Relaxed structures: In2Si2O7

In In2Si2O7, one Si atom in 8 was replaced by Co, Zn or As. All runs used one cell of 44 atoms, in which the atoms and the lattice relaxed.

Co substituting for Si in In2Si2O7 (C2/m), 1 in 8, spin-polarized, relaxed in r2SCAN:
44
Lattice="4.3826 4.3347 -4.631 4.3826 -4.3347 -4.631 -4.5443 0 -9.272" pbc="T T T"
O 3.645 0 -16.277
Si 2.089 0 -15.836
O 1.818 -1.35 -14.971
O 1.818 1.35 -14.971
O 1.246 -2.84 -12.945
O 4.497 -1.348 -12.877
O 4.497 1.348 -12.877
O 1.246 2.84 -12.945
O 0.264 0 -12.581
O 6.944 0 -12.534
Si 4.192 0 -11.996
O 2.632 0 -11.594
Si 1.078 0 -11.168
Si 7.748 0 -11.128
O -1.631 0 -10.594
O 4.988 0 -10.577
O 0.793 -1.345 -10.269
O 0.793 1.345 -10.269
In -1.195 -1.683 -9.309
In 5.437 -1.667 -9.275
In -1.195 1.683 -9.309
In 5.437 1.667 -9.275
In 2.117 -2.658 -9.204
In 2.117 2.658 -9.204
O 3.445 -1.347 -8.24
O 3.445 1.347 -8.24
O 5.83 0 -7.977
O -0.859 0 -7.928
Co -3.418 0 -7.388
Si 3.121 0 -7.372
O 1.546 0 -7.015
Si -0.001 0 -6.536
O 3.903 0 -5.946
O -2.668 0 -5.791
O 3.053 -2.988 -5.621
O -0.268 -1.346 -5.641
O -0.268 1.346 -5.641
O 3.053 2.988 -5.621
In 4.369 -1.641 -4.644
In 4.369 1.641 -4.644
O 2.373 -1.34 -3.625
O 2.373 1.34 -3.625
Si 2.088 0 -2.729
O 0.542 0 -2.269

Co substituting for Si in In2Si2O7 (C2/m), 1 in 8, spin-polarized, relaxed in PBEsol:
44
Lattice="4.3646 4.344 -4.6448 4.3646 -4.344 -4.6448 -4.5369 0 -9.3104" pbc="T T T"
O 3.621 0 -16.343
Si 2.058 0 -15.893
O 1.798 -1.363 -15.028
O 1.798 1.363 -15.028
O 1.234 -2.839 -12.989
O 1.234 2.839 -12.989
O 4.477 -1.359 -12.921
O 4.477 1.359 -12.921
O 0.235 0 -12.629
O 6.894 0 -12.576
Si 4.179 0 -12.038
O 2.612 0 -11.635
Si 1.052 0 -11.206
Si 7.704 0 -11.162
O -1.617 0 -10.633
O 4.977 0 -10.609
O 0.777 -1.356 -10.304
O 0.777 1.356 -10.304
In -1.2 -1.687 -9.341
In 5.412 -1.671 -9.306
In -1.2 1.687 -9.341
In 5.412 1.671 -9.306
In 2.102 -2.664 -9.238
In 2.102 2.664 -9.238
O 3.432 -1.359 -8.268
O 3.432 1.359 -8.268
O -0.88 0 -7.958
O 5.789 0 -8.004
Co -3.401 0 -7.421
Si 3.116 0 -7.4
O 1.535 0 -7.039
Si -0.019 0 -6.557
O 3.905 0 -5.965
O -2.648 0 -5.818
O -0.277 -1.358 -5.661
O -0.277 1.358 -5.661
O 3.034 -2.986 -5.64
O 3.034 2.986 -5.64
In 4.353 -1.645 -4.658
In 4.353 1.645 -4.658
O 2.369 -1.351 -3.638
O 2.369 1.351 -3.638
Si 2.093 0 -2.74
O 0.541 0 -2.276

Zn substituting for Si in In2Si2O7 (C2/m), 1 in 8, spin-polarized, relaxed in r2SCAN:
44
Lattice="4.3798 4.3649 -4.6435 4.3798 -4.3649 -4.6435 -4.4938 0 -9.2526" pbc="T T T"
O 3.614 0 -16.609
Si 2.177 0 -15.834
O 1.927 -1.351 -14.992
O 5.881 0 -14.994
O 1.927 1.351 -14.992
O 1.354 -2.709 -12.919
O 1.354 2.709 -12.919
O 4.531 -1.365 -12.835
O 4.531 1.365 -12.835
O 0.265 0 -12.554
O 6.953 0 -12.55
Si 4.214 0 -11.989
O 2.656 0 -11.587
Si 1.106 0 -11.158
Si 7.741 0 -11.135
O -1.599 0 -10.563
O 5.004 0 -10.563
O 0.822 -1.338 -10.245
O 0.822 1.338 -10.245
In -1.135 -1.705 -9.287
In 5.433 -1.69 -9.299
In -1.135 1.705 -9.287
In 5.433 1.69 -9.299
In 2.122 -2.699 -9.223
In 2.122 2.699 -9.223
O 3.452 -1.349 -8.253
O 3.452 1.349 -8.253
O 5.856 0 -8.001
O -0.841 0 -7.902
Zn -3.207 0 -7.514
Si 3.136 0 -7.381
O 1.572 0 -6.976
Si 0.022 0 -6.52
O 3.953 0 -5.967
O 3.051 -3.007 -5.624
O -0.277 -1.338 -5.627
O -0.277 1.338 -5.627
O 3.051 3.007 -5.624
In 4.359 -1.647 -4.63
In 4.359 1.647 -4.63
O 2.35 -1.336 -3.637
O 2.35 1.336 -3.637
Si 2.079 0 -2.725
O 0.541 0 -2.244

Zn substituting for Si in In2Si2O7 (C2/m), 1 in 8, spin-polarized, relaxed in PBEsol:
44
Lattice="4.3483 4.355 -4.6686 4.3483 -4.355 -4.6686 -4.5139 0 -9.3522" pbc="T T T"
O 3.548 0 -16.805
Si 2.13 0 -16.004
O 1.878 -1.353 -15.142
O 5.855 0 -15.067
O 1.878 1.353 -15.142
O 1.289 -2.73 -13.062
O 1.289 2.73 -13.062
O 4.469 -1.377 -12.922
O 4.469 1.377 -12.922
O 0.209 0 -12.671
O 6.879 0 -12.62
Si 4.163 0 -12.073
O 2.594 0 -11.687
Si 1.038 0 -11.252
Si 7.672 0 -11.2
O -1.591 0 -10.682
O 4.948 0 -10.633
O 0.775 -1.35 -10.333
O 0.775 1.35 -10.333
In -1.175 -1.706 -9.375
In 5.382 -1.688 -9.361
In -1.175 1.706 -9.375
In 5.382 1.688 -9.361
In 2.081 -2.686 -9.269
In 2.081 2.686 -9.269
O 3.417 -1.359 -8.302
O 3.417 1.359 -8.302
O -0.894 0 -7.965
O 5.754 0 -8.044
Zn -3.247 0 -7.51
Si 3.111 0 -7.428
O 1.533 0 -7.044
Si -0.021 0 -6.575
O 3.916 0 -5.997
O 3.009 -2.987 -5.671
O -0.304 -1.347 -5.675
O -0.304 1.347 -5.675
O 3.009 2.987 -5.671
In 4.337 -1.654 -4.675
In 4.337 1.654 -4.675
O 2.341 -1.345 -3.665
O 2.341 1.345 -3.665
Si 2.087 0 -2.748
O 0.547 0 -2.244

As substituting for Si in In2Si2O7 (C2/m), 1 in 8, relaxed in r2SCAN:
44
Lattice="4.4056 4.3542 -4.5983 4.4056 -4.3542 -4.5983 -4.5993 0 -9.2359" pbc="T T T"
O 3.672 0 -16.056
Si 2.065 0 -15.703
O 1.793 -1.355 -14.836
O 1.793 1.355 -14.836
O 1.156 -2.935 -12.837
O 4.533 -1.352 -12.818
O 4.533 1.352 -12.818
O 1.156 2.935 -12.837
O 0.239 0 -12.53
O 6.984 0 -12.497
Si 4.212 0 -11.943
O 2.638 0 -11.587
Si 1.09 0 -11.14
Si 7.77 0 -11.073
O -1.689 0 -10.532
O 4.989 0 -10.513
O 0.806 -1.349 -10.244
O 0.806 1.349 -10.244
In -1.187 -1.69 -9.28
In -1.187 1.69 -9.28
In 2.136 -2.648 -9.153
In 5.456 -1.67 -9.215
In 5.456 1.67 -9.215
In 2.136 2.648 -9.153
O 3.476 -1.344 -8.193
O 3.476 1.344 -8.193
O -0.87 0 -7.902
O 5.927 0 -7.909
As -3.515 0 -7.336
Si 3.128 0 -7.335
O 1.549 0 -6.996
Si 0.002 0 -6.511
O 3.914 0 -5.915
O -2.732 0 -5.836
O 3.041 -3.006 -5.604
O -0.283 -1.345 -5.621
O -0.283 1.345 -5.621
O 3.041 3.006 -5.604
In 4.352 -1.643 -4.62
In 4.352 1.643 -4.62
O 2.365 -1.343 -3.592
O 2.365 1.343 -3.592
Si 2.075 0 -2.7
O 0.528 0 -2.24

As substituting for Si in In2Si2O7 (C2/m), 1 in 8, relaxed in PBEsol:
44
Lattice="4.3811 4.363 -4.6182 4.3811 -4.363 -4.6182 -4.5853 0 -9.2871" pbc="T T T"
O 3.647 0 -16.258
Si 2.062 0 -15.807
O 1.794 -1.359 -14.928
O 1.794 1.359 -14.928
O 1.171 -2.907 -12.913
O 4.498 -1.366 -12.866
O 4.498 1.366 -12.866
O 1.171 2.907 -12.913
O 0.213 0 -12.594
O 6.922 0 -12.545
Si 4.189 0 -11.993
O 2.612 0 -11.629
Si 1.056 0 -11.187
Si 7.714 0 -11.115
O -1.668 0 -10.585
O 4.972 0 -10.555
O 0.782 -1.36 -10.287
O 0.782 1.36 -10.287
In -1.192 -1.698 -9.328
In 5.423 -1.674 -9.253
In -1.192 1.698 -9.328
In 5.423 1.674 -9.253
In 2.112 -2.654 -9.188
In 2.112 2.654 -9.188
O 3.453 -1.357 -8.227
O 3.453 1.357 -8.227
O -0.928 0 -7.92
O 5.85 0 -7.943
As -3.443 0 -7.396
Si 3.113 0 -7.371
O 1.52 0 -7.054
Si -0.02 0 -6.534
O 3.89 0 -5.935
O -2.749 0 -5.828
O 3.019 -3.002 -5.625
O -0.295 -1.355 -5.641
O -0.295 1.355 -5.641
O 3.019 3.002 -5.625
In 4.336 -1.645 -4.644
In 4.336 1.645 -4.644
O 2.358 -1.354 -3.609
O 2.358 1.354 -3.609
Si 2.079 0 -2.714
O 0.527 0 -2.245
